Relaxed structures: Ti4AuIn3

Films of Ti4AuIn3 with (110) faces were cut to different thicknesses. Each has the bulk's composition, and bare surfaces. The in-plane lattice was held at the bulk's, and all atoms relaxed.

The (110) surface of Ti4AuIn3 (P4/mmm), 4.2 Å film, relaxed in r2SCAN:
16
Lattice="16.5776 0 0 0 4.2124 0 0 0 15.0783" pbc="T T F"
In 4.06 0 6.342
In 12.517 0 6.342
In 8.289 0 6.361
Au 0 0 6.603
Ti 1.947 2.106 6.629
Ti 6.159 2.106 6.618
Ti 10.419 2.106 6.618
Ti 14.63 2.106 6.629
Ti 1.947 0 8.45
Ti 14.63 0 8.45
Ti 6.159 0 8.46
Ti 10.419 0 8.46
Au 0 2.106 8.476
In 4.06 2.106 8.736
In 8.289 2.106 8.717
In 12.517 2.106 8.736

The (110) surface of Ti4AuIn3 (P4/mmm), 4.2 Å film, relaxed in PBEsol:
16
Lattice="16.4066 0 0 0 4.1785 0 0 0 15.0783" pbc="T T F"
In 4.023 0 6.35
In 8.203 0 6.357
In 12.383 0 6.35
Au 0 0 6.609
Ti 1.932 2.089 6.633
Ti 6.105 2.089 6.625
Ti 10.301 2.089 6.625
Ti 14.474 2.089 6.633
Ti 1.932 0 8.445
Ti 14.474 0 8.445
Ti 6.105 0 8.453
Ti 10.301 0 8.453
Au 0 2.089 8.47
In 4.023 2.089 8.728
In 8.203 2.089 8.721
In 12.383 2.089 8.728

The (110) surface of Ti4AuIn3 (P4/mmm), 6.2 Å film, relaxed in r2SCAN:
24
Lattice="16.5776 0 0 0 4.2124 0 0 0 17.1567" pbc="T T F"
In 4.046 0 6.285
In 8.289 0 6.338
In 12.531 0 6.285
Au 0 0 6.587
Ti 1.856 2.106 6.61
Ti 6.158 2.106 6.588
Ti 10.419 2.106 6.588
Ti 14.722 2.106 6.61
Ti 1.98 0 8.578
Ti 6.105 0 8.578
Ti 10.473 0 8.578
Ti 14.598 0 8.578
Au 0 2.106 8.578
In 4.033 2.106 8.578
In 8.289 2.106 8.578
In 12.544 2.106 8.578
Ti 1.856 2.106 10.547
Ti 14.722 2.106 10.547
Au 0 0 10.569
Ti 6.158 2.106 10.569
Ti 10.419 2.106 10.569
In 8.289 0 10.818
In 4.046 0 10.871
In 12.531 0 10.871

The (110) surface of Ti4AuIn3 (P4/mmm), 6.2 Å film, relaxed in PBEsol:
24
Lattice="16.4066 0 0 0 4.1785 0 0 0 17.1567" pbc="T T F"
In 4.009 0 6.304
In 12.398 0 6.304
In 8.203 0 6.354
Au 0 0 6.616
Ti 1.847 2.089 6.616
Ti 6.098 2.089 6.619
Ti 10.308 2.089 6.619
Ti 14.56 2.089 6.616
Ti 1.958 0 8.578
Ti 6.049 0 8.578
Ti 10.358 0 8.578
Ti 14.449 0 8.578
Au 0 2.089 8.578
In 3.989 2.089 8.578
In 8.203 2.089 8.578
In 12.417 2.089 8.578
Au 0 0 10.54
Ti 1.847 2.089 10.541
Ti 6.098 2.089 10.538
Ti 10.308 2.089 10.538
Ti 14.56 2.089 10.541
In 8.203 0 10.802
In 4.009 0 10.853
In 12.398 0 10.853

The (110) surface of Ti4AuIn3 (P4/mmm), 8.3 Å film, relaxed in r2SCAN:
32
Lattice="16.5776 0 0 0 4.2124 0 0 0 19.235" pbc="T T F"
In 4.032 0 6.268
In 8.289 0 6.306
In 12.545 0 6.268
Au 0 0 6.621
Ti 1.825 2.106 6.591
Ti 6.173 2.106 6.579
Ti 10.405 2.106 6.579
Ti 14.752 2.106 6.591
In 4.038 2.106 8.513
In 8.289 2.106 8.546
In 12.539 2.106 8.513
Ti 1.957 0 8.573
Ti 6.139 0 8.568
Ti 10.439 0 8.568
Ti 14.62 0 8.573
Au 0 2.106 8.617
Au 0 0 10.618
In 4.038 0 10.722
In 8.289 0 10.689
In 12.539 0 10.722
Ti 1.957 2.106 10.662
Ti 6.139 2.106 10.668
Ti 10.439 2.106 10.668
Ti 14.62 2.106 10.662
Ti 1.825 0 12.644
Ti 14.752 0 12.644
Au 0 2.106 12.614
Ti 6.173 0 12.656
Ti 10.405 0 12.656
In 8.289 2.106 12.929
In 4.032 2.106 12.967
In 12.545 2.106 12.967

The (110) surface of Ti4AuIn3 (P4/mmm), 8.3 Å film, relaxed in PBEsol:
32
Lattice="16.4066 0 0 0 4.1785 0 0 0 19.235" pbc="T T F"
In 3.996 0 6.29
In 8.203 0 6.343
In 12.411 0 6.29
Ti 1.816 2.089 6.594
Ti 6.109 2.089 6.617
Ti 10.298 2.089 6.617
Ti 14.591 2.089 6.594
Au 0 0 6.661
In 3.987 2.089 8.52
In 12.419 2.089 8.52
Ti 1.935 0 8.581
Ti 6.065 0 8.587
Ti 10.341 0 8.587
Ti 14.471 0 8.581
Au 0 2.089 8.633
In 8.203 2.089 8.562
Au 0 0 10.602
Ti 6.065 2.089 10.648
Ti 10.341 2.089 10.648
In 3.987 0 10.715
In 8.203 0 10.673
In 12.419 0 10.715
Ti 1.935 2.089 10.654
Ti 14.471 2.089 10.654
Ti 1.816 0 12.641
Ti 6.109 0 12.618
Ti 10.298 0 12.618
Ti 14.591 0 12.641
Au 0 2.089 12.574
In 3.996 2.089 12.945
In 8.203 2.089 12.892
In 12.411 2.089 12.945

The (110) surface of Ti4AuIn3 (P4/mmm), 10.4 Å film, relaxed in r2SCAN:
40
Lattice="16.5776 0 0 0 4.2124 0 0 0 21.3134" pbc="T T F"
In 4.034 0 6.26
In 8.289 0 6.252
In 12.544 0 6.26
Ti 6.165 2.106 6.53
Ti 10.413 2.106 6.53
Au 0 0 6.635
Ti 1.841 2.106 6.627
Ti 14.736 2.106 6.627
Ti 6.169 0 8.543
Ti 10.408 0 8.543
In 4.062 2.106 8.504
In 8.289 2.106 8.493
In 12.515 2.106 8.504
Ti 1.962 0 8.581
Ti 14.615 0 8.581
Au 0 2.106 8.641
Au 0 0 10.657
In 4.082 0 10.657
In 8.289 0 10.657
In 12.496 0 10.657
Ti 1.961 2.106 10.657
Ti 6.192 2.106 10.657
Ti 10.385 2.106 10.657
Ti 14.616 2.106 10.657
Ti 1.962 0 12.732
Ti 14.615 0 12.732
Au 0 2.106 12.672
Ti 6.169 0 12.771
Ti 10.408 0 12.771
In 4.062 2.106 12.809
In 8.289 2.106 12.82
In 12.515 2.106 12.809
Au 0 0 14.678
Ti 1.841 2.106 14.686
Ti 14.736 2.106 14.686
Ti 6.165 2.106 14.784
Ti 10.413 2.106 14.784
In 4.034 0 15.054
In 8.289 0 15.061
In 12.544 0 15.054

The (110) surface of Ti4AuIn3 (P4/mmm), 10.4 Å film, relaxed in PBEsol:
40
Lattice="16.4066 0 0 0 4.1785 0 0 0 21.3134" pbc="T T F"
In 3.999 0 6.294
In 8.203 0 6.304
In 12.408 0 6.294
Ti 1.826 2.089 6.644
Ti 6.107 2.089 6.578
Ti 10.3 2.089 6.578
Ti 14.581 2.089 6.644
Au 0 0 6.681
In 4.015 2.089 8.519
In 8.203 2.089 8.524
In 12.391 2.089 8.519
Ti 1.942 0 8.597
Ti 6.097 0 8.571
Ti 10.31 0 8.571
Ti 14.465 0 8.597
Au 0 2.089 8.672
Au 0 0 10.657
In 4.034 0 10.657
In 8.203 0 10.657
In 12.372 0 10.657
Ti 1.947 2.089 10.657
Ti 6.115 2.089 10.657
Ti 10.292 2.089 10.657
Ti 14.46 2.089 10.657
Au 0 2.089 12.641
Ti 1.942 0 12.716
Ti 6.097 0 12.742
Ti 10.31 0 12.742
Ti 14.465 0 12.716
In 4.015 2.089 12.795
In 8.203 2.089 12.79
In 12.391 2.089 12.795
Au 0 0 14.633
Ti 1.826 2.089 14.669
Ti 6.107 2.089 14.736
Ti 10.3 2.089 14.736
Ti 14.581 2.089 14.669
In 3.999 0 15.019
In 8.203 0 15.01
In 12.408 0 15.019
